Relaxed structures: Co2AlSi2

In Co2AlSi2, a fraction x of the Si atoms was replaced by Ge. Every composition used one cell of 10 atoms with 4 of these sites, and the atoms and the lattice relaxed.

Co2AlSi2 (C2/m), relaxed in r2SCAN (VASP):
{"group": "C2/m", "cell": {"a": 6.74, "b": 3.891, "c": 4.585, "beta": 90.04}, "sites": [["Al", "2a", 0, 0, 0], ["Co", "4i", 0.1667, 0.5, 0.162], ["Si", "4i", 0.1665, 0.5, 0.6521]]}

Co2AlSi2 (C2/m), relaxed in PBEsol (VASP):
{"group": "C2/m", "cell": {"a": 6.746, "b": 3.894, "c": 4.585, "beta": 90.04}, "sites": [["Al", "2a", 0, 0, 0], ["Co", "4i", 0.1668, 0.5, 0.1616], ["Si", "4i", 0.1665, 0.5, 0.652]]}

Co4Al2Si3Ge (Cm), relaxed in PBEsol (VASP):
{"group": "Cm", "cell": {"a": 11.464, "b": 3.921, "c": 6.798, "beta": 126.3}, "sites": [["Al", "2a", 0.4968, 0, 0.4976], ["Al", "2a", 0.4983, 0.5, 0.9975], ["Co", "2a", 0.0795, 0, 0.4164], ["Co", "2a", 0.0816, 0.5, 0.9111], ["Co", "2a", 0.4172, 0, 0.0836], ["Co", "2a", 0.4226, 0.5, 0.5905], ["Ge", "2a", 0.1751, 0.5, 0.3416], ["Si", "2a", 0.1735, 0, 0.8395], ["Si", "2a", 0.3271, 0.5, 0.1554], ["Si", "2a", 0.3283, 0, 0.6667]]}

Co2AlSiGe (Cm), relaxed in r2SCAN (VASP):
{"group": "Cm", "cell": {"a": 6.837, "b": 3.947, "c": 4.661, "beta": 90.03}, "sites": [["Al", "2a", 0, 0, 0.0103], ["Co", "2a", 0.1667, 0.5, 0.1596], ["Co", "2a", 0.3333, 0, 0.8391], ["Ge", "2a", 0.1665, 0.5, 0.6509], ["Si", "2a", 0.3334, 0, 0.34]]}

Co2AlSiGe (Cm), relaxed in PBEsol (VASP):
{"group": "Cm", "cell": {"a": 6.841, "b": 3.95, "c": 4.658, "beta": 90.03}, "sites": [["Al", "2a", 0, 0, 0.0099], ["Co", "2a", 0.1667, 0.5, 0.1592], ["Co", "2a", 0.3333, 0, 0.8397], ["Ge", "2a", 0.1666, 0.5, 0.6508], ["Si", "2a", 0.3334, 0, 0.3405]]}

Co4Al2SiGe3 (Cm), relaxed in PBEsol (VASP):
{"group": "Cm", "cell": {"a": 11.633, "b": 3.985, "c": 6.91, "beta": 126.38}, "sites": [["Al", "2a", 0.0019, 0.5, 0.5028], ["Al", "2a", 0.003, 0, 0.0021], ["Co", "2a", 0.0778, 0, 0.4153], ["Co", "2a", 0.0796, 0.5, 0.9086], ["Co", "2a", 0.4184, 0, 0.0851], ["Co", "2a", 0.4238, 0.5, 0.5913], ["Ge", "2a", 0.1724, 0.5, 0.3387], ["Ge", "2a", 0.3261, 0.5, 0.1546], ["Ge", "2a", 0.3269, 0, 0.6651], ["Si", "2a", 0.1701, 0, 0.8363]]}

Co2AlGe2 (C2/m), relaxed in r2SCAN (VASP):
{"group": "C2/m", "cell": {"a": 6.961, "b": 4.02, "c": 4.72, "beta": 90.0}, "sites": [["Al", "2a", 0, 0, 0], ["Co", "4i", 0.1666, 0.5, 0.8432], ["Ge", "4i", 0.1669, 0.5, 0.3435]]}

Co2AlGe2 (C2/m), relaxed in PBEsol (VASP):
{"group": "C2/m", "cell": {"a": 6.968, "b": 4.024, "c": 4.713, "beta": 90.01}, "sites": [["Al", "2a", 0, 0, 0], ["Co", "4i", 0.1667, 0.5, 0.1554], ["Ge", "4i", 0.1667, 0.5, 0.6556]]}
